Relaxed structures: Hf5CN4

In Hf5CN4, every Hf atom was replaced by Ti or Zr. Each began in the structure of Hf5CN4, and the atoms and the lattice relaxed within its symmetry.

Ti5CN4 (R-3m), relaxed in LDA (VASP):
{"group": "R-3m", "cell": {"a": 2.967, "c": 36.301}, "sites": [["C", "3b", 0, 0, 0.5], ["N", "6c", 0, 0, 0.099], ["N", "6c", 0, 0, 0.3002], ["Ti", "3a", 0, 0, 0], ["Ti", "6c", 0, 0, 0.2001], ["Ti", "6c", 0, 0, 0.3994]]}

Zr5CN4 (R-3m), relaxed in LDA (VASP):
{"group": "R-3m", "cell": {"a": 3.226, "c": 39.357}, "sites": [["C", "3b", 0, 0, 0.5], ["N", "6c", 0, 0, 0.0987], ["N", "6c", 0, 0, 0.3001], ["Zr", "3a", 0, 0, 0], ["Zr", "6c", 0, 0, 0.2001], ["Zr", "6c", 0, 0, 0.3992]]}

Ti5CN4 (R-3m), held on the lattice of Hf5CN4, relaxed in LDA (VASP):
{"group": "R-3m", "cell": {"a": 3.178, "c": 38.773}, "sites": [["C", "3b", 0, 0, 0.5], ["N", "6c", 0, 0, 0.0984], ["N", "6c", 0, 0, 0.3002], ["Ti", "3a", 0, 0, 0], ["Ti", "6c", 0, 0, 0.1995], ["Ti", "6c", 0, 0, 0.3994]]}
